Relaxed structures: YAgGe

In YAgGe, every Ge atom was replaced by Si or Ga. Each began in the structure of YAgGe, and the atoms and the lattice relaxed within its symmetry.

YAgGe (P63mc), relaxed in PBEsol (our DFT code):
{"group": "P6_3mc", "cell": {"a": 4.436, "c": 7.17}, "sites": [["Ag", "2b", "1/3", "2/3", 0.2135], ["Ge", "2b", "1/3", "2/3", 0.7937], ["Y", "2a", 0, 0, 0.4999]]}

YAgGe (P63mc), relaxed in LDA (GPAW):
{"group": "P6_3mc", "cell": {"a": 4.387, "c": 7.085}, "sites": [["Ag", "2b", "1/3", "2/3", 0.2123], ["Ge", "2b", "1/3", "2/3", 0.7943], ["Y", "2a", 0, 0, 0.0005]]}

YAgGe (P63mc), relaxed in r2SCAN (our DFT code):
{"group": "P6_3mc", "cell": {"a": 4.466, "c": 7.319}, "sites": [["Ag", "2b", "1/3", "2/3", 0.2133], ["Ge", "2b", "1/3", "2/3", 0.7949], ["Y", "2a", 0, 0, 0.4989]]}

YAgGe (P63mc), relaxed in MS-PBEl (VASP):
{"group": "P6_3mc", "cell": {"a": 4.456, "c": 7.336}, "sites": [["Ag", "2b", "1/3", "2/3", 0.2142], ["Ge", "2b", "1/3", "2/3", 0.7939], ["Y", "2a", 0, 0, 0.499]]}

YAgSi (P63mc), relaxed in LDA (GPAW):
{"group": "P6_3mc", "cell": {"a": 4.329, "c": 7.088}, "sites": [["Ag", "2b", "1/3", "2/3", 0.2173], ["Si", "2b", "1/3", "2/3", 0.7892], ["Y", "2a", 0, 0, 0.0006]]}

YAgSi (P63mc), relaxed in r2SCAN (our DFT code):
{"group": "P6_3mc", "cell": {"a": 4.392, "c": 7.356}, "sites": [["Ag", "2b", "1/3", "2/3", 0.2216], ["Si", "2b", "1/3", "2/3", 0.7869], ["Y", "2a", 0, 0, 0.4986]]}

YAgSi (P63mc), relaxed in MS-PBEl (VASP):
{"group": "P6_3mc", "cell": {"a": 4.398, "c": 7.348}, "sites": [["Ag", "2b", "1/3", "2/3", 0.2226], ["Si", "2b", "1/3", "2/3", 0.7858], ["Y", "2a", 0, 0, 0.4987]]}

YAgGa (P63/mmc), unstable to distortion according to a learned potential, relaxed in LDA (GPAW):
{"group": "P6_3/mmc", "cell": {"a": 4.468, "c": 6.828}, "sites": [["Ag", "2c", "1/3", "2/3", 0.25], ["Ga", "2d", "1/3", "2/3", 0.75], ["Y", "2a", 0, 0, 0]]}

YAgGa (P63/mmc), unstable to distortion according to a learned potential, relaxed in r2SCAN (our DFT code):
{"group": "P6_3/mmc", "cell": {"a": 4.544, "c": 7.089}, "sites": [["Ag", "2c", "1/3", "2/3", 0.25], ["Ga", "2d", "1/3", "2/3", 0.75], ["Y", "2a", 0, 0, 0]]}

YAgGa (P63/mmc), unstable to distortion according to a learned potential, relaxed in MS-PBEl (VASP):
{"group": "P6_3/mmc", "cell": {"a": 4.537, "c": 7.156}, "sites": [["Ag", "2c", "1/3", "2/3", 0.25], ["Ga", "2d", "1/3", "2/3", 0.75], ["Y", "2a", 0, 0, 0]]}

YAgSi (P63mc), held on the lattice of YAgGe, relaxed in PBEsol (our DFT code):
{"group": "P6_3mc", "cell": {"a": 4.436, "c": 7.17}, "sites": [["Ag", "2b", "1/3", "2/3", 0.2173], ["Si", "2b", "1/3", "2/3", 0.7897], ["Y", "2a", 0, 0, 0]]}

YAgSi (P63mc), held on the lattice of YAgGe, relaxed in LDA (GPAW):
{"group": "P6_3mc", "cell": {"a": 4.387, "c": 7.085}, "sites": [["Ag", "2b", "1/3", "2/3", 0.2156], ["Si", "2b", "1/3", "2/3", 0.7906], ["Y", "2a", 0, 0, 0.0009]]}

YAgSi (P63mc), held on the lattice of YAgGe, relaxed in r2SCAN (our DFT code):
{"group": "P6_3mc", "cell": {"a": 4.466, "c": 7.319}, "sites": [["Ag", "2b", "1/3", "2/3", 0.2182], ["Si", "2b", "1/3", "2/3", 0.7899], ["Y", "2a", 0, 0, 0.499]]}

YAgSi (P63mc), held on the lattice of YAgGe, relaxed in MS-PBEl (VASP):
{"group": "P6_3mc", "cell": {"a": 4.456, "c": 7.334}, "sites": [["Ag", "2b", "1/3", "2/3", 0.2207], ["Si", "2b", "1/3", "2/3", 0.7876], ["Y", "2a", 0, 0, 0.4987]]}
